MgY2SiO6 (R-3)

The starting structure is that of LaAlO3 (R-3c), with La replaced by Y and Al replaced by equal parts of Mg and Si in one ordered arrangement.

How was it computed?
VASP relaxed the cell in r2SCAN, with PBE PAW potentials (O, Mg, Si, Y_sv), a 520 eV cutoff, Gaussian smearing of 0.02 eV. That geometry also served for the hybrid HSE06 (VASP). A copy was also relaxed with PBEsol (VASP).

Computing times, on virtual CPUs of a shared Intel Xeon server
Method | k-points | One run
r2SCAN (VASP) | 6×6×6 | not given
PBEsol (VASP) | 6×6×6 | not given
r2SCAN+rVV10 (VASP) | 6×6×6 | not given
TASK (GPAW) | 6×6×6 | 9.3 min on 2 CPUs
MN12-SX (VASP) | 3×3×3 | not given
HSE06 (VASP) | 3×3×3 | not given
RPA@r2SCAN (VASP) | n/a | not given
HSE06+BSE (VASP) | 5×5×5 | not given
One run is the wall time to compute the 10-atom cell from scratch, at fixed geometry with those k-points, plus any analysis of its bands, orbitals and charges, which differs between methods. Semilocal runs correct the energies, forces and stresses of HSE06 (VASP) for a coarse k-mesh, and a single run's time leaves them out. The time of a method with +BSE in its name includes its semilocal bands and screening, but not the run whose gap it borrows. The RPA's time for a cell covers about twenty starts of its program, on the primitive cell and several k-meshes, which count as one run.

The HSE06 k-mesh is coarse, which can put its gap about 0.05 eV off.

Where are the atoms?
data_MgY2SiO6
_symmetry_space_group_name_H-M 'R-3'
_symmetry_Int_Tables_number 148
_cell_length_a 5.304
_cell_length_b 5.304
_cell_length_c 12.614
_cell_angle_alpha 90
_cell_angle_beta 90
_cell_angle_gamma 120
loop_
_atom_site_label
_atom_site_fract_x
_atom_site_fract_y
_atom_site_fract_z
O1 0.2574 0.3598 0.0859
Mg1 0 0 0
Si1 0 0 0.5
Y1 0 0 0.2545

What does the calculation predict?
Property | Method and value
Band gap (eV) | r2SCAN gives 5.81, HSE06 gives 6.92, PBEsol gives 5.20
Formation energy (eV/atom) | r2SCAN gives −3.485, PBEsol gives −3.293
Volume per atom (Å³) | r2SCAN gives 10.24, PBEsol gives 10.21
Mean static permittivity | PBEsol gives 28.4
Bulk modulus (GPa) | r2SCAN gives 185, PBEsol gives 174
Harmonic-mean electron mass (m_e) | r2SCAN gives 1.242, HSE06 gives 1.208, PBEsol gives 1.403

In r2SCAN the gap is indirect; the valence edge is mainly O p; the conduction edge is mainly Y d. Excitons were added by the Bethe-Salpeter equation (HSE06+BSE, in VASP), on r2SCAN bands moved rigidly to the gap of HSE06. In tests, such excitons' binding energies lay 10 to 90% above those of published calculations. The ions are held still. In a polar crystal their screening weakens the real binding, at times severalfold if it is well under 1 eV. The equation's k-mesh and limited bands can put its refractive index 5% off, or 10% near the absorption edge. HSE06's gap is often 1 to 3 eV too narrow in a wide-gap crystal, and about 1 eV in a thin film, which puts the excitons too low by as much, and an index up to 15% too high. In HSE06+BSE, the lowest direct exciton's binding energy is 0.67 eV, the lowest bright exciton's energy is 6.30 eV and the mean refractive index at 589 nm is 2.02. The binding energy counts from the smallest direct gap, and that exciton is bright.

What is known of its stability?
At 0 K, PBEsol finds no imaginary vibration at the zone centre. The RPA's numerical error is about 5 meV per atom in a crystal with a clear gap and 15 in one without, or at times three times that, so it doesn't resolve smaller differences. In RPA@r2SCAN (VASP), at the r2SCAN geometry, this crystal's formation energy from the elements is −3.480 eV/atom.